Relaxed structures: AgSe2NbO7

In AgSe2NbO7, one Se atom in 8 was replaced by Ga, Sb or Te. All runs used one cell of 44 atoms, in which the atoms and the lattice relaxed.

AgSe2NbO7 (Cmcm), relaxed in r2SCAN+D3(BJ):
{"group": "Cmcm", "cell": {"a": 10.74, "b": 7.776, "c": 7.291}, "sites": [["Ag", "4a", 0, 0, 0], ["Nb", "4b", 0, 0.5, 0], ["O", "4c", 0, 0.4179, 0.75], ["O", "8g", 0.1458, 0.0422, 0.25], ["O", "16h", 0.1313, 0.3292, 0.0665], ["Se", "8g", 0.2114, 0.236, 0.25]]}

AgSe2NbO7 (Cmcm), relaxed in rVV10:
{"group": "Cmcm", "cell": {"a": 10.856, "b": 7.817, "c": 7.384}, "sites": [["Ag", "4a", 0, 0, 0], ["Nb", "4b", 0, 0.5, 0], ["O", "4c", 0, 0.419, 0.75], ["O", "8g", 0.1477, 0.0366, 0.25], ["O", "16h", 0.1316, 0.3272, 0.0631], ["Se", "8g", 0.2136, 0.2343, 0.25]]}

Ga substituting for Se in AgSe2NbO7 (Cmcm), 1 in 8, spin-polarized, relaxed in r2SCAN+D3(BJ):
44
Lattice="0.135 -7.4539 0 -5.5017 3.8186 -7.2983 5.5017 -3.8186 -7.2983" pbc="T T T"
O -0.217 -3.113 -12.772
O -1.309 -5.29 -11.451
O 1.488 -4.936 -11.453
Ag 0.147 -7.43 -10.918
Nb -0.042 -3.712 -10.942
O 1.35 -2.397 -10.474
O -1.447 -2.348 -10.51
Se 3.323 -5.417 -9.189
O -0.132 -4.348 -9.164
Se 2.31 -1.755 -9.154
O 1.84 -7.656 -9.108
O -3.661 -3.837 -9.138
Se -2.179 -1.598 -9.057
Se -3.192 2.063 -9.092
O -1.286 -0.174 -8.991
O -1.45 -2.422 -7.763
O 1.393 -2.383 -7.822
O -4.151 1.421 -7.772
O 4.055 -6.167 -7.736
Nb 5.46 -7.53 -7.304
Nb 0.05 -3.791 -7.279
Ag 0.532 -7.44 -7.224
O 1.412 -4.976 -6.933
O 4.192 -9.109 -6.795
O -1.461 -5.04 -6.814
O -4.013 -1.118 -6.793
O 2.026 -7.246 -5.474
Ga 2.477 -5.468 -5.474
O 3.649 -3.901 -5.474
O -3.977 -3.395 -5.474
O -0.017 -3.1 -5.474
Se 3.105 -2.202 -5.474
Se -3.195 -1.918 -5.474
O -1.112 0.23 -5.474
Se -2.2 1.52 -5.474
O -1.461 -5.04 -4.133
O 1.412 -4.976 -4.014
Ag 0.532 -7.44 -3.723
Nb 0.05 -3.791 -3.669
O -1.45 -2.422 -3.184
O 1.393 -2.383 -3.125
O -1.286 -0.174 -1.957
O -0.132 -4.348 -1.783
Ag 0.147 -7.43 -0.029

Ga substituting for Se in AgSe2NbO7 (Cmcm), 1 in 8, spin-polarized, relaxed in rVV10:
44
Lattice="0.1034 -7.5431 0 -5.5088 3.8408 -7.3892 5.5088 -3.8408 -7.3892" pbc="T T T"
O -0.17 -3.153 -12.931
O -1.34 -5.331 -11.576
O 1.496 -5.028 -11.573
Ag 0.088 -7.531 -11.08
Nb -0.034 -3.757 -11.078
O -1.463 -2.388 -10.674
O 1.394 -2.443 -10.622
Se 3.258 -5.482 -9.299
O -0.128 -4.389 -9.273
Se 2.351 -1.753 -9.264
O 1.766 -7.728 -9.231
O -3.743 -3.888 -9.242
Se -2.25 -1.641 -9.174
Se -3.158 2.088 -9.209
O -1.395 -0.145 -9.142
O 1.43 -2.413 -7.893
O -4.115 1.398 -7.851
O 4.045 -6.229 -7.799
O -1.449 -2.421 -7.844
Ag 5.597 -11.372 -7.393
Nb 5.475 -7.598 -7.395
Nb 0.062 -3.835 -7.371
Ag 0.429 -7.534 -7.318
O 1.414 -5.061 -7.031
O 4.169 -9.172 -6.897
O -1.489 -5.079 -6.921
O -4.013 -1.187 -6.901
O 2.008 -7.373 -5.542
Se -2.163 -5.947 -5.542
Ga 2.519 -5.566 -5.542
O 3.676 -3.929 -5.542
O -3.947 -3.504 -5.542
O -0.001 -3.14 -5.542
Se 3.078 -2.161 -5.542
Se -3.159 -1.982 -5.542
O -1.221 0.216 -5.542
O -1.489 -5.079 -4.163
O 1.414 -5.061 -4.053
Ag 0.429 -7.534 -3.766
Nb 0.062 -3.835 -3.713
O -1.449 -2.421 -3.239
O 1.43 -2.413 -3.191
O -1.395 -0.145 -1.941
O -0.128 -4.389 -1.811

Sb substituting for Se in AgSe2NbO7 (Cmcm), 1 in 8, spin-polarized, relaxed in r2SCAN+D3(BJ):
44
Lattice="0.061 -7.7625 0 -5.433 3.9229 -7.2977 5.433 -3.9229 -7.2977" pbc="T T T"
O 0.059 -3.219 -12.771
O 1.383 -5.247 -11.431
O -1.47 -5.088 -11.441
Ag 0.059 -7.729 -10.923
Nb 0.033 -3.853 -10.935
O 1.465 -2.56 -10.446
O -1.331 -2.445 -10.435
Se 3.252 -5.706 -9.202
O -3.821 -4.169 -9.195
O -0.046 -4.5 -9.146
Se 2.3 -1.827 -9.094
Se -3.133 2.096 -9.15
O 1.612 -8.092 -9.049
Se -2.181 -1.783 -9.042
O -1.442 -0.264 -8.989
O 4.102 -6.368 -7.809
O 1.466 -2.592 -7.784
O -3.968 1.363 -7.798
O -1.381 -2.531 -7.738
Nb 0.092 -3.974 -7.272
Ag 0.028 -0.069 -7.265
O 1.4 -5.25 -6.9
O 3.963 -9.011 -6.803
O -1.426 -5.196 -6.815
O -4.05 -1.324 -6.813
Se 3.16 -9.816 -5.473
O 1.323 -7.665 -5.473
Sb 2.522 -6.106 -5.473
Se -2.245 -5.933 -5.473
O -3.836 -3.549 -5.473
O 3.903 -3.52 -5.473
O 0.038 -3.273 -5.473
Se -3.162 -2.028 -5.473
O -1.539 0.331 -5.473
O -1.426 -5.196 -4.132
O 1.4 -5.25 -4.046
Nb 0.092 -3.974 -3.675
Ag 0.028 -0.069 -3.682
O 1.466 -2.592 -3.162
O -1.381 -2.531 -3.208
O -1.442 -0.264 -1.958
O -0.046 -4.5 -1.8
Ag 0.059 -7.729 -0.024
Nb 0.033 -3.853 -0.012

Sb substituting for Se in AgSe2NbO7 (Cmcm), 1 in 8, spin-polarized, relaxed in rVV10:
44
Lattice="0.0633 -7.8433 0 -5.4633 3.9651 -7.3895 5.4633 -3.9651 -7.3895" pbc="T T T"
O 0.036 -3.268 -12.932
O 1.408 -5.31 -11.551
O -1.481 -5.17 -11.561
Ag 0.058 -7.807 -11.065
Nb 0.031 -3.902 -11.072
O 1.481 -2.591 -10.604
O -1.359 -2.469 -10.602
O 4 -4.203 -9.359
Se 3.238 -5.762 -9.318
O -0.061 -4.535 -9.259
O -3.812 -4.185 -9.292
Se -3.116 2.12 -9.257
O 1.651 -8.15 -9.182
Se -2.225 -1.797 -9.156
Se 2.347 -1.845 -9.216
O -1.464 -0.238 -9.115
O 4.104 -6.434 -7.872
O 1.478 -2.606 -7.867
O -3.983 1.374 -7.869
O -1.401 -2.538 -7.813
Nb 0.095 -4.015 -7.363
Ag 0.042 -0.065 -7.354
O 1.414 -5.306 -7.007
O 3.982 -9.135 -6.913
O -1.452 -5.244 -6.922
O -4.055 -1.345 -6.923
Se 3.138 -9.93 -5.542
O 1.399 -7.77 -5.542
Sb 2.599 -6.146 -5.542
Se -2.288 -5.997 -5.542
O -3.842 -3.611 -5.542
O 3.884 -3.603 -5.542
O 0.039 -3.311 -5.542
Se -3.142 -2.057 -5.542
O -1.555 0.315 -5.542
O -1.452 -5.244 -4.162
O 1.414 -5.306 -4.077
Nb 0.095 -4.015 -3.721
Ag 0.042 -0.065 -3.731
O -1.401 -2.538 -3.271
O 1.478 -2.606 -3.217
O -0.061 -4.535 -1.825
Ag 0.058 -7.807 -0.019
Nb 0.031 -3.902 -0.012

Te substituting for Se in AgSe2NbO7 (Cmcm), 1 in 8, relaxed in r2SCAN+D3(BJ):
44
Lattice="0.0261 -7.8316 0 -5.3632 3.9337 -7.3033 5.3632 -3.9337 -7.3033" pbc="T T T"
O -0.04 -3.28 -12.781
O -1.407 -5.254 -11.441
O 1.413 -5.247 -11.445
Ag 0.03 -7.793 -10.935
Nb 0.015 -3.922 -10.947
O -1.428 -2.581 -10.486
O 1.401 -2.586 -10.475
Se 3.112 -5.782 -9.153
O 1.615 -8.177 -9.148
O -0.032 -4.544 -9.141
O 3.837 -4.281 -9.142
O -3.748 -4.243 -9.11
Se 2.275 -1.858 -9.136
Se -2.251 -1.848 -9.105
O -1.526 -0.347 -9.116
Se -3.088 2.076 -9.122
O 3.935 -6.515 -7.772
O -1.402 -2.579 -7.785
O 1.401 -2.57 -7.805
O -3.962 1.348 -7.784
Nb 0.029 -3.933 -7.294
Ag 0.019 -0.041 -7.269
O 1.432 -5.208 -6.873
O 3.956 -9.188 -6.817
O -1.391 -5.247 -6.816
O -3.95 -1.313 -6.813
Se 3.096 -9.896 -5.477
O 1.581 -7.596 -5.477
Se -2.258 -5.965 -5.477
Te 2.497 -5.993 -5.477
O 3.791 -3.581 -5.477
O -3.791 -3.545 -5.477
O -0.003 -3.276 -5.477
Se -3.082 -2.041 -5.477
O -1.603 0.352 -5.477
O -1.391 -5.247 -4.139
O 1.432 -5.208 -4.082
Nb 0.029 -3.933 -3.661
Ag 0.019 -0.041 -3.685
O -1.402 -2.579 -3.17
O 1.401 -2.57 -3.15
O -0.032 -4.544 -1.814
Ag 0.03 -7.793 -0.02
Nb 0.015 -3.922 -0.008

Te substituting for Se in AgSe2NbO7 (Cmcm), 1 in 8, relaxed in rVV10:
44
Lattice="0.0242 -7.8647 0 -5.4275 3.9488 -7.3959 5.4275 -3.9488 -7.3959" pbc="T T T"
O -0.049 -3.3 -12.943
O -1.426 -5.297 -11.561
O 1.433 -5.285 -11.566
Ag 0.03 -7.828 -11.073
Nb 0.016 -3.938 -11.086
O -1.446 -2.572 -10.648
O 1.422 -2.584 -10.633
O 1.647 -8.168 -9.263
Se 3.128 -5.788 -9.274
O -0.04 -4.554 -9.257
O 3.859 -4.246 -9.26
Se 2.325 -1.851 -9.251
O -3.781 -4.219 -9.227
Se -2.299 -1.839 -9.216
O -1.568 -0.297 -9.23
Se -3.103 2.098 -9.239
O -1.421 -2.567 -7.858
O 1.423 -2.57 -7.882
O -4.006 1.365 -7.857
O 3.981 -6.52 -7.842
Nb 0.03 -3.953 -7.385
Ag 0.019 -0.035 -7.362
O 1.44 -5.254 -6.979
O 4.002 -9.246 -6.929
O -1.42 -5.278 -6.927
O -3.994 -1.336 -6.923
Se 3.113 -9.953 -5.547
O 1.621 -7.683 -5.547
Se -2.311 -6.004 -5.547
Te 2.548 -6.037 -5.547
O -3.814 -3.608 -5.547
O 3.826 -3.646 -5.547
O -0.002 -3.296 -5.547
Se -3.095 -2.067 -5.547
O -1.635 0.311 -5.547
O -1.42 -5.278 -4.167
O 1.44 -5.254 -4.115
Nb 0.03 -3.953 -3.708
Ag 0.019 -0.035 -3.732
O -1.421 -2.567 -3.236
O 1.423 -2.57 -3.212
O -0.04 -4.554 -1.837
Ag 0.03 -7.828 -0.021
Nb 0.016 -3.938 -0.008
